Relaxed structures from a DFT study of S on O's site in Cu2O (Pn-3m)

They can include metastable forms and reference structures, such as a clean host or a free molecule. Learned potentials proposed many of the starting structures, and made any amorphous part.

A periodic cell (36 Cu, 17 O and 1 S atoms), relaxed in r2SCAN:
54
Lattice="0 -4.2466 -8.4931 -8.4931 0 4.2466 -4.2466 8.4931 0" pbc="T T T"
O -3.204 1.102 -7.455
Cu -4.155 -2.115 -6.472
Cu -4.253 2.15 -6.375
Cu -6.361 4.216 -6.379
Cu -2.19 0.081 -6.332
O -5.136 -0.944 -5.476
O -9.569 3.202 -5.295
O -5.286 3.211 -5.301
O -1.208 -0.921 -5.163
Cu -6.19 -1.976 -4.388
Cu -8.511 0.002 -4.271
Cu -4.216 0.092 -4.285
Cu -10.613 2.129 -4.254
Cu -6.337 2.121 -4.28
Cu -8.473 4.224 -4.256
Cu -2.201 -2.09 -4.174
Cu -4.228 4.244 -4.224
O -7.386 1.03 -3.26
S -7.422 -3.174 -3.183
O -7.458 5.271 -3.16
O -3.234 1.118 -3.136
Cu -6.346 0.001 -2.163
Cu -2.22 -0.033 -2.151
Cu -4.267 6.303 -2.182
Cu -8.388 2.026 -2.111
Cu -4.286 2.162 -2.086
Cu -6.39 4.232 -2.105
Cu -8.5 6.361 -2.117
Cu -8.647 -1.98 -1.974
Cu -10.451 4.091 -2.002
O -5.442 7.291 -1.199
O -5.331 -1.069 -1.086
O -9.396 3.014 -0.956
O -5.33 3.208 -1.028
Cu -4.384 8.361 -0.145
Cu -4.281 -0.023 -0.018
Cu -6.355 2.131 0.034
Cu -2.136 2.084 -0.026
Cu -4.238 4.27 -0.015
Cu -6.457 6.318 -0.041
Cu -10.595 6.364 -0.002
Cu -8.501 0.049 0.065
Cu -10.578 2.095 0.086
Cu -8.45 4.186 0.076
O -3.16 0.985 1.016
O -7.407 1.085 1.1
O -11.628 5.29 1.055
O -7.476 5.335 1.105
Cu -6.356 0.004 2.124
Cu -8.5 2.129 2.141
Cu -10.597 4.224 2.121
Cu -6.314 4.322 2.074
Cu -8.525 6.39 2.152
O -9.571 3.167 3.2

A periodic cell (36 Cu, 17 O and 1 S atoms, charge -2), relaxed in r2SCAN:
54
Lattice="0 -4.2466 -8.4931 -8.4931 0 4.2466 -4.2466 8.4931 0" pbc="T T T"
O -3.168 0.998 -7.408
Cu -0.489 -2.355 -6.559
Cu -4.45 -1.967 -6.417
Cu -4.26 2.07 -6.394
Cu -6.496 4.278 -6.409
Cu -2.049 -0.009 -6.34
O -5.321 -0.667 -5.478
O -5.35 3.177 -5.412
O -9.527 3.146 -5.237
Cu -1.873 -2.049 -4.294
Cu -6.061 -1.869 -4.267
Cu -8.585 0.024 -4.291
Cu -6.385 2.133 -4.321
Cu -4.285 4.194 -4.318
Cu -4.239 0.153 -4.244
Cu -10.531 2.007 -4.205
Cu -8.429 4.233 -4.224
Cu -2.107 1.952 -4.037
O -7.39 1.004 -3.287
O -7.227 5.332 -3.345
S -7.191 -3.264 -3.208
O -3.199 0.946 -2.96
Cu -4.119 -2.154 -2.299
Cu -6.256 -0.01 -2.249
Cu -6.274 4.242 -2.224
Cu -4.021 6.337 -2.239
Cu -1.972 -0.104 -2.083
Cu -8.391 1.937 -2.069
Cu -10.188 4.008 -2.064
Cu -4.315 2.033 -1.994
O -5.234 -1.157 -1.236
O -9.318 -0.938 -1.074
O -5.035 7.353 -1.129
O -5.382 3.178 -1.032
O -9.407 2.845 -0.844
Cu -10.464 6.28 -0.094
Cu -6.236 6.38 -0.145
Cu -4.546 -0.01 0.018
Cu -8.493 4.186 0.009
Cu -4.28 4.239 0.003
Cu -8.31 0.046 0.09
Cu -6.436 2.158 0.1
Cu -0.589 0.257 0.16
Cu -2.329 2.075 0.162
O -7.529 5.51 0.824
O -11.591 5.208 0.888
O -3.545 1.011 1.151
O -7.442 1.153 1.288
Cu -6.475 4.516 1.952
Cu -8.556 6.45 2.024
Cu -10.665 4.194 2.099
Cu -6.331 -0.044 2.155
Cu -8.645 2.134 2.274
O -9.758 3.171 3.307

A periodic cell (80 Cu, 39 O and 1 S atoms), relaxed in r2SCAN:
120
Lattice="4.2466 8.4931 8.4931 8.4931 -4.2466 8.4931 4.2466 8.4931 -8.4931" pbc="T T T"
Cu 6.409 6.299 -4.202
Cu 4.24 8.481 -4.218
Cu 6.391 10.62 -4.238
O 5.293 5.283 -3.172
O 5.32 9.555 -3.193
Cu 2.158 4.303 -2.208
Cu 6.385 4.235 -2.126
Cu 4.255 6.377 -2.128
Cu 8.499 6.357 -2.122
Cu 6.373 8.494 -2.131
Cu 8.493 10.617 -2.12
Cu 6.384 12.72 -2.133
O 3.341 3.325 -1.215
O 7.428 7.42 -1.081
O 7.438 11.672 -1.057
Cu 2.288 2.272 -0.143
Cu 8.493 4.23 0.003
Cu 4.328 4.313 -0.035
Cu 6.388 6.375 0.006
Cu 10.588 6.358 -0.014
Cu 4.263 8.485 -0.004
Cu 8.473 8.492 -0.029
Cu 6.378 10.608 -0.007
Cu 8.499 12.73 0.001
O 5.315 9.552 1.05
O 9.52 9.569 1.012
O 5.319 1.044 1.055
S 1.069 1.06 1.056
O 5.345 5.33 1.093
O 9.553 5.289 1.062
O 9.551 13.802 1.054
Cu 4.268 2.112 2.117
Cu 8.491 2.11 2.129
Cu 6.391 4.242 2.129
Cu 10.6 4.229 2.135
Cu 2.141 4.251 2.103
Cu 4.263 6.375 2.136
Cu 8.492 6.355 2.114
Cu 6.376 8.496 2.108
Cu 10.545 8.552 2.136
Cu 8.477 10.614 2.099
Cu 6.369 12.714 2.135
Cu 10.613 12.731 2.101
Cu 8.49 14.846 2.129
Cu 2.289 -0.144 2.251
Cu 12.588 6.503 2.265
O 11.685 11.67 3.149
O 3.188 3.172 3.161
O 7.439 3.174 3.182
O 11.691 3.187 3.186
O 7.43 7.427 3.16
O 7.44 11.664 3.185
O 3.346 -1.216 3.3
O 11.524 7.56 3.32
Cu 8.485 -0.006 4.226
Cu 6.381 2.118 4.242
Cu 10.613 2.133 4.23
Cu 4.264 4.216 4.214
Cu 6.386 6.359 4.222
Cu 4.266 8.495 4.244
Cu 8.478 8.486 4.227
Cu 6.376 10.604 4.238
Cu 10.627 10.612 4.215
Cu 8.505 12.729 4.23
Cu 12.742 12.719 4.224
Cu 4.319 -0.036 4.301
Cu 8.492 4.222 4.253
Cu 10.543 6.385 4.32
Cu 12.709 8.547 4.299
O 5.333 1.083 5.329
O 9.526 1.08 5.269
O 5.347 5.265 5.261
O 9.525 5.263 5.347
O 9.588 9.513 5.262
O 5.314 9.559 5.307
O 13.833 9.563 5.319
O 13.783 13.812 5.272
Cu 8.482 -2.119 6.346
Cu 4.231 6.285 6.291
Cu 6.39 8.491 6.341
Cu 8.577 10.639 6.289
Cu 14.807 12.701 6.299
Cu 6.378 -0.005 6.376
Cu 8.489 2.124 6.36
Cu 6.38 4.224 6.357
Cu 10.618 4.223 6.386
Cu 8.471 6.352 6.381
Cu 12.759 6.363 6.37
Cu 10.623 8.479 6.368
Cu 12.744 10.612 6.366
O 15.801 11.525 7.288
O 7.425 -1.08 7.432
O 7.429 3.172 7.425
O 11.694 3.178 7.439
O 7.429 7.434 7.429
O 11.693 7.424 7.421
O 11.682 11.664 7.433
Cu 16.841 12.605 8.347
Cu 8.476 0.014 8.471
Cu 6.359 2.119 8.468
Cu 10.623 2.117 8.488
Cu 8.502 4.218 8.473
Cu 10.641 6.348 8.467
Cu 6.372 6.351 8.474
Cu 8.533 8.467 8.474
Cu 12.74 8.472 8.499
Cu 14.81 10.537 8.465
Cu 10.63 10.594 8.49
O 9.56 1.048 9.532
O 9.604 5.252 9.503
O 13.783 9.517 9.585
Cu 8.508 2.117 10.59
Cu 10.655 4.215 10.591
Cu 8.587 6.277 10.629
Cu 12.753 6.358 10.609
Cu 10.626 8.477 10.605
O 11.698 3.183 11.688
O 11.689 7.415 11.661
Cu 10.628 2.116 12.726
Cu 10.636 6.357 12.727

A periodic cell (36 Cu, 17 O and 1 S atoms), relaxed in HSE06:
54
Lattice="0 -4.2466 -8.4931 -8.4931 0 4.2466 -4.2466 8.4931 0" pbc="T T T"
O -3.2 1.103 -7.457
Cu -4.157 -2.116 -6.465
Cu -4.246 2.157 -6.382
Cu -6.361 4.222 -6.373
Cu -2.181 0.08 -6.34
O -5.134 -0.944 -5.474
O -9.565 3.199 -5.299
O -5.285 3.21 -5.3
O -1.208 -0.92 -5.164
Cu -6.194 -1.977 -4.391
Cu -8.509 -0.003 -4.268
Cu -4.213 0.09 -4.284
Cu -10.615 2.132 -4.258
Cu -6.341 2.128 -4.276
Cu -2.2 -2.096 -4.183
Cu -2.087 2.093 -4.165
Cu -8.48 4.226 -4.25
Cu -4.226 4.252 -4.233
O -7.388 1.031 -3.259
S -7.414 -3.165 -3.178
O -7.457 5.272 -3.162
O -3.239 1.122 -3.134
Cu -6.356 -0.006 -2.162
Cu -2.219 -0.031 -2.153
Cu -4.265 6.299 -2.186
Cu -8.395 2.03 -2.115
Cu -4.288 2.166 -2.083
Cu -6.386 4.233 -2.111
Cu -8.51 6.354 -2.121
Cu -8.646 -1.978 -1.974
Cu -10.451 4.092 -1.994
O -5.443 7.286 -1.205
O -5.329 -1.066 -1.086
O -9.396 3.013 -0.954
O -5.333 3.212 -1.025
Cu -4.388 8.354 -0.149
Cu -4.277 -0.022 -0.017
Cu -6.357 2.126 0.029
Cu -2.129 2.086 -0.016
Cu -4.237 4.267 -0.01
Cu -6.454 6.317 -0.039
Cu -10.601 6.37 -0.004
Cu -8.504 0.048 0.069
Cu -8.451 4.187 0.072
O -3.16 0.987 1.019
O -7.405 1.082 1.099
O -11.625 5.289 1.052
O -7.476 5.332 1.105
Cu -6.355 0.006 2.128
Cu -8.492 2.122 2.148
Cu -10.602 4.228 2.129
Cu -6.317 4.315 2.076
Cu -8.523 6.387 2.149
O -9.571 3.166 3.199

A periodic cell (36 Cu, 17 O and 1 S atoms, charge -2), relaxed in HSE06:
54
Lattice="0 -4.2466 -8.4931 -8.4931 0 4.2466 -4.2466 8.4931 0" pbc="T T T"
Cu -0.494 -4 -8.297
O -3.17 1.003 -7.358
Cu -6.456 4.364 -6.462
Cu -4.422 -1.963 -6.434
Cu -4.259 2.116 -6.378
Cu -2.02 -0.015 -6.322
O -5.237 -0.656 -5.463
O -5.412 3.134 -5.384
O -9.563 3.12 -5.233
Cu -6.052 -1.919 -4.384
Cu -4.301 4.169 -4.376
Cu -1.89 -2.03 -4.344
Cu -8.635 -0.046 -4.303
Cu -6.419 2.074 -4.307
Cu -8.403 4.214 -4.301
Cu -4.183 0.152 -4.212
Cu -10.602 2.046 -4.18
Cu -2.072 1.965 -4.036
O -7.209 5.305 -3.405
O -7.436 0.931 -3.305
S -7.078 -3.256 -3.141
O -3.19 1.009 -2.943
Cu -8.975 -2.299 -2.337
Cu -6.331 -0.104 -2.269
Cu -8.34 6.282 -2.333
Cu -6.29 4.26 -2.221
Cu -4.098 6.335 -2.249
Cu -8.356 1.895 -2.06
Cu -2.013 -0.063 -2.02
Cu -4.303 2.096 -1.977
Cu -10.14 3.961 -2.001
O -5.248 -1.227 -1.304
O -5.069 7.359 -1.115
O -9.271 -0.891 -1.021
O -5.378 3.229 -1.019
O -9.313 2.821 -0.809
Cu -10.564 6.242 -0.22
Cu -4.563 -0.089 -0.075
Cu -6.285 6.432 -0.113
Cu -8.43 4.179 0.044
Cu -4.239 4.246 0.017
Cu -6.405 2.191 0.117
Cu -8.279 0.084 0.151
Cu -2.27 1.984 0.195
O -11.679 5.249 0.839
O -7.504 5.502 0.892
O -3.716 0.947 1.103
O -7.408 1.204 1.321
Cu -10.718 4.257 2.028
Cu -6.428 4.508 1.995
Cu -8.564 6.439 2.052
Cu -6.357 0.048 2.292
Cu -8.617 2.191 2.288
O -9.829 3.215 3.208

A periodic cell (36 Cu, 17 O and 1 S atoms), relaxed in DD-RSH-CAM:
54
Lattice="0 -4.2466 -8.4931 -8.4931 0 4.2466 -4.2466 8.4931 0" pbc="T T T"
O -3.2 1.108 -7.46
Cu -4.149 -2.11 -6.469
Cu -4.246 2.161 -6.385
Cu -6.36 4.223 -6.375
Cu -2.185 0.09 -6.337
O -5.121 -0.93 -5.486
O -9.562 3.196 -5.301
O -5.29 3.207 -5.302
O -1.222 -0.905 -5.15
Cu -6.18 -1.966 -4.405
Cu -8.503 -0.007 -4.269
Cu -4.208 0.097 -4.287
Cu -10.615 2.134 -4.26
Cu -6.343 2.126 -4.274
Cu -2.21 -2.093 -4.179
Cu -2.084 2.088 -4.157
Cu -8.485 4.225 -4.249
Cu -4.227 4.248 -4.239
O -7.385 1.027 -3.256
S -7.416 -3.165 -3.178
O -7.463 5.27 -3.162
O -3.242 1.124 -3.13
Cu -6.355 -0.011 -2.159
Cu -2.225 -0.033 -2.156
Cu -4.271 6.293 -2.196
Cu -8.391 2.023 -2.11
Cu -4.29 2.167 -2.081
Cu -6.391 4.231 -2.112
Cu -8.516 6.35 -2.12
Cu -8.66 -1.964 -1.96
Cu -10.438 4.077 -1.982
O -5.455 7.273 -1.221
O -5.327 -1.066 -1.081
O -5.334 3.213 -1.025
O -9.383 3 -0.939
Cu -4.4 8.34 -0.164
Cu -4.271 -0.022 -0.017
Cu -6.355 2.126 0.032
Cu -2.125 2.088 -0.018
Cu -4.239 4.272 -0.011
Cu -6.458 6.314 -0.045
Cu -10.602 6.368 -0.005
Cu -8.511 0.054 0.081
Cu -8.445 4.182 0.077
O -3.156 0.991 1.017
O -11.627 5.284 1.047
O -7.401 1.082 1.104
O -7.474 5.332 1.103
Cu -6.353 0.006 2.131
Cu -10.603 4.229 2.127
Cu -6.312 4.321 2.07
Cu -8.52 6.386 2.147
Cu -8.486 2.122 2.153
O -9.57 3.169 3.196

A periodic cell (36 Cu, 17 O and 1 S atoms, charge -2), relaxed in DD-RSH-CAM:
54
Lattice="0 -4.2466 -8.4931 -8.4931 0 4.2466 -4.2466 8.4931 0" pbc="T T T"
O -3.179 1.031 -7.404
Cu -4.38 -1.969 -6.421
Cu -4.249 2.135 -6.411
Cu -6.501 4.273 -6.393
Cu -2.061 0.028 -6.336
O -5.246 -0.672 -5.486
O -5.353 3.166 -5.381
O -0.9 -0.902 -5.256
O -9.534 3.123 -5.245
Cu -6.083 -1.896 -4.373
Cu -4.242 4.183 -4.356
Cu -1.968 -2.039 -4.29
Cu -8.56 -0.016 -4.288
Cu -6.37 2.108 -4.305
Cu -8.433 4.229 -4.266
Cu -4.207 0.155 -4.244
Cu -10.606 2.07 -4.213
Cu -2.077 1.964 -4.052
O -7.389 0.984 -3.294
O -7.27 5.311 -3.324
S -7.142 -3.266 -3.165
O -3.213 1.012 -2.986
Cu -8.957 -2.286 -2.298
Cu -8.391 6.317 -2.267
Cu -4.102 6.292 -2.251
Cu -6.338 -0.074 -2.231
Cu -6.306 4.256 -2.192
Cu -2.052 -0.086 -2.081
Cu -8.353 1.919 -2.069
Cu -4.303 2.1 -2.009
Cu -10.205 3.963 -1.997
O -5.259 -1.155 -1.228
O -5.138 7.316 -1.173
O -5.367 3.213 -1.027
O -9.335 2.823 -0.83
Cu -10.563 6.28 -0.169
Cu -6.32 6.389 -0.137
Cu -4.465 -0.046 -0.026
Cu -8.447 4.157 0.036
Cu -4.248 4.26 -0.007
Cu -8.349 0.068 0.127
Cu -0.522 0.196 0.149
Cu -2.301 2.068 0.106
Cu -6.39 2.157 0.094
O -11.61 5.216 0.89
O -7.523 5.467 0.891
O -3.543 1.001 1.12
O -7.396 1.147 1.27
Cu -6.431 4.494 1.982
Cu -10.64 4.221 2.069
Cu -8.556 6.418 2.053
Cu -6.351 0.003 2.255
Cu -8.553 2.148 2.275
O -9.713 3.191 3.24

A periodic cell (36 Cu and 18 O atoms), relaxed in HSE06:
54
Lattice="0 -4.2466 -8.4931 -8.4931 0 4.2466 -4.2466 8.4931 0" pbc="T T T"
O -3.204 1.063 -7.402
Cu -6.4 0.048 -6.363
Cu -4.274 -2.084 -6.345
Cu -2.123 0.017 -6.345
Cu -4.253 2.145 -6.349
Cu -6.385 4.273 -6.341
O -5.334 -1.006 -5.298
O -1.039 -1.029 -5.291
O -9.58 3.198 -5.276
O -5.3 3.226 -5.295
Cu -8.481 -4.225 -4.222
Cu -6.378 -2.08 -4.234
Cu -2.115 -2.086 -4.24
Cu -8.504 0.024 -4.223
Cu -4.261 0.037 -4.222
Cu -10.637 2.129 -4.216
Cu -2.136 2.135 -4.216
Cu -6.367 2.163 -4.239
Cu -8.507 4.273 -4.236
Cu -4.236 4.28 -4.226
O -7.416 -3.159 -3.164
O -7.43 1.099 -3.182
O -7.439 5.35 -3.192
O -3.192 1.079 -3.143
Cu -8.469 -2.093 -2.1
Cu -4.253 -2.09 -2.122
Cu -6.373 0.031 -2.121
Cu -2.122 0.019 -2.09
Cu -8.501 2.142 -2.113
Cu -4.262 2.149 -2.099
Cu -10.617 4.258 -2.102
Cu -6.389 4.284 -2.125
Cu -4.235 6.391 -2.101
O -5.317 -1.035 -1.058
O -5.338 3.218 -1.059
O -9.573 3.187 -1.046
O -5.297 7.451 -1.039
Cu -8.486 0.039 0.028
Cu -4.263 0.02 0.02
Cu -2.153 2.136 0.042
Cu -6.388 2.162 0.018
Cu -8.516 4.268 0.007
Cu -4.27 4.263 0.016
Cu -10.612 6.391 0.011
Cu -6.381 6.399 0.01
O -7.432 1.102 1.098
O -3.216 1.084 1.098
O -11.661 5.333 1.088
O -7.463 5.349 1.062
Cu -8.519 6.4 2.138
Cu -6.382 0.03 2.16
Cu -8.505 2.147 2.164
Cu -10.62 4.26 2.159
O -9.577 3.192 3.232

A periodic cell (36 Cu and 18 O atoms), relaxed in DD-RSH-CAM:
54
Lattice="0 -4.2466 -8.4931 -8.4931 0 4.2466 -4.2466 8.4931 0" pbc="T T T"
O -3.203 1.053 -7.416
Cu -4.279 -2.1 -6.359
Cu -2.127 0.002 -6.36
Cu -4.259 2.129 -6.364
Cu -6.39 4.261 -6.361
O -5.338 -1.023 -5.313
O -1.049 -1.048 -5.306
O -9.577 3.185 -5.289
O -5.315 3.204 -5.312
Cu -2.122 -2.105 -4.252
Cu -6.379 2.142 -4.253
Cu -8.485 -4.239 -4.238
Cu -6.384 -2.096 -4.247
Cu -8.51 0.008 -4.24
Cu -4.268 0.02 -4.236
Cu -10.636 2.118 -4.229
Cu -2.14 2.118 -4.227
Cu -8.508 4.258 -4.244
Cu -4.25 4.259 -4.245
O -7.422 -3.178 -3.174
O -7.438 1.077 -3.193
O -3.2 1.062 -3.157
O -7.44 5.332 -3.197
Cu -8.482 -2.114 -2.116
Cu -4.256 -2.106 -2.132
Cu -6.379 0.013 -2.13
Cu -2.127 0.006 -2.106
Cu -8.504 2.123 -2.122
Cu -4.268 2.132 -2.111
Cu -10.62 4.239 -2.112
Cu -6.389 4.266 -2.131
Cu -4.242 6.377 -2.118
O -5.32 -1.052 -1.068
O -9.569 3.168 -1.05
O -5.338 3.202 -1.066
O -5.3 7.439 -1.055
Cu -8.488 0.015 0.012
Cu -4.269 0.007 0.007
Cu -6.389 2.142 0.008
Cu -2.155 2.125 0.023
Cu -8.515 4.253 -0.003
Cu -4.271 4.251 0.005
Cu -10.62 6.373 -0.004
Cu -6.381 6.387 -0.003
O -7.463 5.336 1.048
O -7.435 1.079 1.082
O -3.221 1.071 1.084
O -11.676 5.315 1.067
Cu -6.383 0.01 2.145
Cu -8.515 2.128 2.144
Cu -10.631 4.247 2.136
Cu -6.403 4.279 2.115
Cu -8.519 6.385 2.125
O -9.583 3.182 3.207
